Relaxed structures: AlGa3Sb4

The amount of Ge in AlGa3Sb4 was varied, by putting it in place of one Sb atom in cells of 32, 16 and 8 atoms. In each cell the atoms and the lattice relaxed.

Ge substituting for Sb in AlGa3Sb4 (P-43m), 6.25% Ge, relaxed in PBE (GPAW):
{"group": "R3m", "cell": {"a": 17.484, "c": 10.695}, "sites": [["Al", "3a", 0, 0, 0.9869], ["Al", "9b", 0.0001, 0.5001, 0.0012], ["Ga", "9b", 0.0775, 0.1551, 0.6726], ["Ga", "9b", 0.1658, 0.0829, 0.3331], ["Ga", "18c", 0.0835, 0.416, 0.6658], ["Ge", "3a", 0, 0, 0.7518], ["Sb", "9b", 0.0002, 0.5001, 0.7496], ["Sb", "9b", 0.0831, 0.1662, 0.4198], ["Sb", "9b", 0.1653, 0.0826, 0.0818], ["Sb", "18c", 0.0009, 0.2486, 0.7486]]}

Ge substituting for Sb in AlGa3Sb4 (P-43m), 12.5% Ge, relaxed in PBE (GPAW):
{"group": "R3m", "cell": {"a": 8.706, "c": 21.325}, "sites": [["Al", "3a", 0, 0, 0.0057], ["Al", "3a", 0, 0, 0.4992], ["Ga", "9b", 0.0027, 0.5013, 0.0008], ["Ga", "9b", 0.177, 0.354, 0.8308], ["Ge", "3a", 0, 0, 0.124], ["Sb", "3a", 0, 0, 0.6253], ["Sb", "9b", 0.0023, 0.5012, 0.6241], ["Sb", "9b", 0.1687, 0.3373, 0.4596]]}

Ge substituting for Sb in AlGa3Sb4 (P-43m), 25% Ge, spin-polarized, relaxed in PBE (GPAW) (doubtful):
{"group": "R3m", "cell": {"a": 8.623, "c": 10.609}, "sites": [["Al", "3a", 0, 0, 0.0104], ["Ga", "9b", 0.018, 0.509, 0.997], ["Ge", "3a", 0, 0, 0.2482], ["Sb", "9b", 0.0014, 0.5007, 0.2502]]}
